Trigonal CdHgBe2S4 from first principles

CdHgBe2S4 was modelled from CdHgZn2S4 (P3m1; itself made from ZnS by substitution) by replacing Zn by Be.

Method
We optimised the atoms and lattice with plane-wave PBEsol, keeping the symmetry. We then ran the hybrid HSE06 on the result. For comparison we relaxed it with the machine-learned potential PET-OMat-S.

Computing times, on virtual CPUs of a shared Intel Xeon (Granite Rapids) server
Method | k-points | One run
PBEsol | 11×11×3 | 67 s on 1 CPU
r2SCAN | 11×11×3 | 47 s on 1 CPU
HSE06 | 6×6×2 | 3.6 min on 1 CPU
PET-OMat-S | n/a | under 1 s on 1 CPU
One run is the wall time to compute the 8-atom cell from scratch, at fixed geometry with those k-points, plus any analysis of its bands, orbitals and charges, which differs between methods.

Spin-orbit coupling is left out of the properties listed below, though the crystal holds Hg. The formation energy's elemental references include the S8 molecule.

Properties
Band gap (eV): PBEsol gives 0.88, HSE06 gives 1.89
Formation energy (eV/atom): PBEsol gives −0.617, PET-OMat-S gives −0.566
Volume per atom (Å³): PBEsol gives 19.21, PET-OMat-S gives 20.10
Bulk modulus (GPa): PET-OMat-S gives 63
Harmonic-mean electron mass (m_e): PBEsol gives 0.194
Harmonic-mean hole mass (m_e): PBEsol gives 0.54

In PBEsol the gap is direct; the valence edge is mainly S p.

Stability
At 0 K, PET-OMat-S finds no imaginary vibration in a supercell of 32 atoms.

Structure
data_CdHgBe2S4
_symmetry_space_group_name_H-M 'P3m1'
_symmetry_Int_Tables_number 156
_cell_length_a 3.73
_cell_length_b 3.73
_cell_length_c 12.751
_cell_angle_alpha 90
_cell_angle_beta 90
_cell_angle_gamma 120
loop_
_atom_site_label
_atom_site_fract_x
_atom_site_fract_y
_atom_site_fract_z
S1 0.6667 0.3333 0.9336
S2 0.3333 0.6667 0.4326
S3 0 0 0.7204
S4 0 0 0.1429
Be1 0.6667 0.3333 0.7704
Be2 0 0 0.9823
Cd1 0 0 0.5261
Hg1 0.3333 0.6667 0.2416

Be has 4 S at 2.05 to 2.25 Å; Cd has 4 S at 2.46 to 2.48 Å; Hg has 4 S at 2.44 to 2.49 Å.